AsSO (I4/mmm)

AsSO was modelled from BiSO (I4/mmm) by replacing Bi by As.

Method
The geometry is from r2SCAN (VASP, 520 eV cutoff) under symmetry constraints. Single-point runs followed with the hybrid HSE06 (VASP). Values from PBEsol (VASP) and the machine-learned potential SevenNet-0 follow a separate relaxation.

Computing times, on virtual CPUs of a shared AMD EPYC server
Method | k-points | One run
r2SCAN (VASP) | 11×11×11 | not given
r2SCAN (GPAW) | 11×11×11 | 13 min on 8 CPUs
PBEsol (VASP) | 11×11×11 | not given
rSCAN (VASP) | 11×11×11 | not given
HLE17 (VASP) | 11×11×11 | not given
HSE06 (VASP) | 10×10×10 | not given
SevenNet-0 | n/a | under 1 s on 1 CPU
One run is the wall time to compute the 6-atom cell from scratch, at fixed geometry with those k-points, plus any analysis of its bands, orbitals and charges, which differs between methods. HSE06 (VASP) takes its exact exchange from every second k-point along each axis.

A machine-learned potential finds that this structure, once disturbed, distorts and gains at least 245 meV per atom. The HSE06 k-mesh misses a band edge, which was reached by a step of 0.47 eV along the r2SCAN bands. The formation energy's elemental references include the S8 molecule. The density of states is a broadened average over interpolated bands, and can be 20% or more from the value at the Fermi level itself.

Structure
The crystal is tetragonal, I4/mmm (No. 139), with a = 3.597 Å, c = 13.874 Å. Its sites are O 4d (0, 1/2, 1/4); S 4e (0, 0, 0.4269); As 4e (0, 0, 0.1681).

Properties
Property | Method and value
Band gap (eV) | r2SCAN gives 0.04, HSE06 gives 0.42, PBEsol gives 0.00
Formation energy (eV/atom) | r2SCAN gives −0.361, PBEsol gives −0.480, SevenNet-0 gives −0.280
Volume per atom (Å³) | r2SCAN gives 14.96, PBEsol gives 14.66, SevenNet-0 gives 15.46
Density of states at E_F (states/eV per atom) | PBEsol gives 0.10
Highest phonon at Γ (cm⁻¹) | PBEsol gives 520, SevenNet-0 gives 489

Local-orbital LDA in the program SIESTA disagrees on the formation energy, giving −0.776 eV/atom.

Stability
At 0 K, PBEsol finds it unstable, with imaginary vibration at the zone centre (down to 188i cm⁻¹).